Relaxed structures: MgCdSeTe

In MgCdSeTe, every Mg atom was replaced by Be or Hg. Each began in the structure of MgCdSeTe, and the atoms and the lattice relaxed within its symmetry.

MgCdSeTe (I212121), relaxed in optPBE-vdW (VASP):
{"group": "I2_12_12_1", "cell": {"a": 6.34, "b": 6.342, "c": 12.672}, "sites": [["Cd", "4c", 0, 0.25, 0.1299], ["Mg", "4c", 0, 0.25, 0.6389], ["Se", "4a", 0.2402, 0.5, 0.75], ["Te", "4b", 0.25, 0.016, 0.5]]}

MgCdSeTe (I212121), relaxed in LDA (Quantum ESPRESSO):
{"group": "I2_12_12_1", "cell": {"a": 6.158, "b": 6.166, "c": 12.314}, "sites": [["Cd", "4c", 0, 0.25, 0.1308], ["Mg", "4c", 0, 0.25, 0.6392], ["Se", "4a", 0.2464, 0.5, 0.75], ["Te", "4b", 0.25, 0.012, 0.5]]}

BeCdSeTe (I212121), relaxed in r2SCAN (VASP):
{"group": "I2_12_12_1", "cell": {"a": 5.934, "b": 6.001, "c": 11.299}, "sites": [["Be", "4c", 0, 0.25, 0.1117], ["Cd", "4c", 0, 0.25, 0.6177], ["Se", "4b", 0.25, 0.443, 0], ["Te", "4a", 0.1961, 0, 0.25]]}

BeCdSeTe (I212121), relaxed in PBEsol (VASP):
{"group": "I2_12_12_1", "cell": {"a": 5.877, "b": 5.938, "c": 11.234}, "sites": [["Be", "4c", 0, 0.25, 0.1119], ["Cd", "4c", 0, 0.25, 0.6178], ["Se", "4b", 0.25, 0.4436, 0], ["Te", "4a", 0.1952, 0, 0.25]]}

BeCdSeTe (I212121), relaxed in optPBE-vdW (VASP):
{"group": "I2_12_12_1", "cell": {"a": 5.994, "b": 6.068, "c": 11.387}, "sites": [["Be", "4c", 0, 0.25, 0.1114], ["Cd", "4c", 0, 0.25, 0.6189], ["Se", "4b", 0.25, 0.441, 0], ["Te", "4a", 0.193, 0, 0.25]]}

BeCdSeTe (I212121), relaxed in LDA (Quantum ESPRESSO):
{"group": "I2_12_12_1", "cell": {"a": 5.81, "b": 5.867, "c": 11.115}, "sites": [["Be", "4c", 0, 0.25, 0.1122], ["Cd", "4c", 0, 0.25, 0.6168], ["Se", "4b", 0.25, 0.4437, 0], ["Te", "4a", 0.1958, 0, 0.25]]}

HgCdSeTe (I212121), relaxed in optPBE-vdW (VASP):
{"group": "I2_12_12_1", "cell": {"a": 6.466, "b": 6.473, "c": 12.923}, "sites": [["Cd", "4c", 0, 0.25, 0.139], ["Hg", "4c", 0, 0.25, 0.6265], ["Se", "4a", 0.2486, 0.5, 0.75], ["Te", "4b", 0.25, 0.0108, 0]]}

HgCdSeTe (I212121), relaxed in LDA (Quantum ESPRESSO):
{"group": "I2_12_12_1", "cell": {"a": 6.235, "b": 6.241, "c": 12.466}, "sites": [["Cd", "4c", 0, 0.25, 0.1374], ["Hg", "4c", 0, 0.25, 0.63], ["Se", "4a", 0.249, 0.5, 0.75], ["Te", "4b", 0.25, 0.0074, 0]]}
